Magnetic moments of BaMn2As2O10 (Fddd)

The starting structure is that of SrV2P2O10 (Fdd2), with V replaced by Mn, P replaced by As, and Sr replaced by Ba.

VASP relaxed the atoms and the lattice in PBE+U, with PBE PAW potentials (O, Mn_pv, As, Ba_sv_GW), a 520 eV cutoff, Gaussian smearing of 0.05 eV, U = 3.9 eV on Mn d and 4×4×4 k-points along the computed cell's own vectors. r2SCAN was run once at that geometry, with no U, from the same starting spins. The spins are collinear and spin–orbit coupling is left out, so no moment has an orbital part. An atom's moment is the part within a sphere round it, so the atoms' moments needn't add up to the cell's. In a test, such moments on V to Ni lay typically 0.2 to 0.4 μB from measured ordered moments. In a test, a search of spin orders like the one below ended with antiparallel spins for three in four known antiferromagnets, and with parallel ones for seven in eight ferromagnets.

Computing times, on virtual CPUs of a shared server
Method | k-points | Work | Runs | Total CPU time
PBE+U (VASP) | 4×4×4 | 1 cell of 30 atoms, relaxed | 6 | 12 h
r2SCAN (VASP) | 4×4×4 | 1 cell of 30 atoms, fixed geometry | 1 | 3.4 h
A total includes any relaxation, mostly from another method's geometry, and further runs for band edges, spin states, other properties or references, whose cells and meshes can differ.

A machine-learned potential finds that the relaxed structure, once disturbed, distorts and gains about 8 meV per atom or more. In a metal, r2SCAN tends to overstate moments. The PBE+U formation energy is against the pure elements, each relaxed by the same method but with no U on Mn. It includes the fitted corrections of Wang et al. (2021) that the Materials Project uses: −0.687 eV for each O and −1.668 eV for each Mn. In a test on known compounds, such values lay typically 0.05 eV per atom from measured enthalpies, and over 0.18 in one case of ten. It doesn't show whether the crystal is stable against other compounds.

The crystal is orthorhombic, Fddd (No. 70, origin choice 1), with a = 7.872 Å, b = 11.928 Å, c = 17.070 Å. These and the sites are of the conventional cell, and the computed one has 30 atoms.

Element | Site | Position | Spin moment in PBE+U (μB) | Spin moment in r2SCAN (μB)
O | 32h | 0.1786, 0.0064, 0.1546 | −0.05 | −0.02
O | 32h | 0.0140, 0.1176, 0.7284 | −0.05 | −0.01
O | 16g | 0, 0, 0.4090 | −0.50 | −0.35
Mn | 16d | 0.1250, 0.1250, 0.6250 | 3.69 | 3.37
As | 16g | 0, 0, 0.2126 | 0.02 | 0.02
Ba | 8a | 0, 0, 0 | 0.00 | 0.00

Net spin moment of the 30-atom cell: PBE+U gives 12.00 μB, r2SCAN gives 12.00 μB
Formation energy: PBE+U gives −1.921 eV/atom
Volume: PBE+U gives 13.36 Å³ per atom

In PBE+U the state given has antiparallel spins that don't cancel, and no gap or one of under 0.1 eV. Its spins started with sizes of 5 μB on Mn. The crystal was first relaxed from a start with parallel spins, and two other patterns of signs were then tried at that geometry. The first state is the one given. The nearest other had antiparallel spins that cancel, and lay 55 meV per atom of Mn above it. An order that wasn't tried may lie lower. The relaxation kept the symmetry of the atoms and their starting spins. Any distortions of under 0.02 Å were then averaged out. The crystal started in the space group Fdd2 and ended in Fddd.